Relaxed structures: InAl3P3As

Hydrostatic pressure was applied to InAl3P3As. The atoms and the lattice relaxed at each pressure.

InAl3P3As (Pmm2), at 1.5 GPa, relaxed in r2SCAN:
{"group": "Pmm2", "cell": {"a": 3.957, "b": 3.957, "c": 11.202}, "sites": [["Al", "1a", 0, 0, 0.9937], ["Al", "1d", 0.5, 0.5, 0.247], ["Al", "1d", 0.5, 0.5, 0.7571], ["As", "1c", 0.5, 0, 0.1204], ["In", "1a", 0, 0, 0.5023], ["P", "1b", 0, 0.5, 0.3632], ["P", "1b", 0, 0.5, 0.8753], ["P", "1c", 0.5, 0, 0.6411]]}

InAl3P3As (Pmm2), at 1.5 GPa, relaxed in PBEsol:
{"group": "Pmm2", "cell": {"a": 3.951, "b": 3.951, "c": 11.157}, "sites": [["Al", "1a", 0, 0, 0.9934], ["Al", "1d", 0.5, 0.5, 0.2475], ["Al", "1d", 0.5, 0.5, 0.7567], ["As", "1c", 0.5, 0, 0.1205], ["In", "1a", 0, 0, 0.5024], ["P", "1b", 0, 0.5, 0.3639], ["P", "1b", 0, 0.5, 0.8749], ["P", "1c", 0.5, 0, 0.6407]]}

InAl3P3As (Pmm2), at 3 GPa, relaxed in r2SCAN:
{"group": "Pmm2", "cell": {"a": 3.936, "b": 3.936, "c": 11.138}, "sites": [["Al", "1a", 0, 0, 0.9937], ["Al", "1d", 0.5, 0.5, 0.2469], ["Al", "1d", 0.5, 0.5, 0.7571], ["As", "1c", 0.5, 0, 0.1203], ["In", "1a", 0, 0, 0.5023], ["P", "1b", 0, 0.5, 0.3631], ["P", "1b", 0, 0.5, 0.8754], ["P", "1c", 0.5, 0, 0.6412]]}

InAl3P3As (Pmm2), at 3 GPa, relaxed in PBEsol:
{"group": "Pmm2", "cell": {"a": 3.929, "b": 3.929, "c": 11.09}, "sites": [["Al", "1a", 0, 0, 0.9933], ["Al", "1d", 0.5, 0.5, 0.2475], ["Al", "1d", 0.5, 0.5, 0.7568], ["As", "1c", 0.5, 0, 0.1205], ["In", "1a", 0, 0, 0.5024], ["P", "1b", 0, 0.5, 0.3638], ["P", "1b", 0, 0.5, 0.875], ["P", "1c", 0.5, 0, 0.6408]]}

InAl3P3As (Pmm2), at 4.5 GPa, relaxed in r2SCAN:
{"group": "Pmm2", "cell": {"a": 3.916, "b": 3.916, "c": 11.078}, "sites": [["Al", "1a", 0, 0, 0.9937], ["Al", "1d", 0.5, 0.5, 0.2469], ["Al", "1d", 0.5, 0.5, 0.7572], ["As", "1c", 0.5, 0, 0.1203], ["In", "1a", 0, 0, 0.5023], ["P", "1b", 0, 0.5, 0.363], ["P", "1b", 0, 0.5, 0.8754], ["P", "1c", 0.5, 0, 0.6413]]}

InAl3P3As (Pmm2), at 4.5 GPa, relaxed in PBEsol:
{"group": "Pmm2", "cell": {"a": 3.909, "b": 3.909, "c": 11.028}, "sites": [["Al", "1a", 0, 0, 0.9933], ["Al", "1d", 0.5, 0.5, 0.2474], ["Al", "1d", 0.5, 0.5, 0.7569], ["As", "1c", 0.5, 0, 0.1204], ["In", "1a", 0, 0, 0.5024], ["P", "1b", 0, 0.5, 0.3637], ["P", "1b", 0, 0.5, 0.875], ["P", "1c", 0.5, 0, 0.6409]]}

InAl3P3As (Pmm2), at 4.5 GPa, relaxed in r2SCAN+D4:
{"group": "Pmm2", "cell": {"a": 3.905, "b": 3.905, "c": 11.046}, "sites": [["Al", "1a", 0, 0, 0.9936], ["Al", "1d", 0.5, 0.5, 0.2469], ["Al", "1d", 0.5, 0.5, 0.7572], ["As", "1c", 0.5, 0, 0.1203], ["In", "1a", 0, 0, 0.5023], ["P", "1b", 0, 0.5, 0.363], ["P", "1b", 0, 0.5, 0.8754], ["P", "1c", 0.5, 0, 0.6413]]}
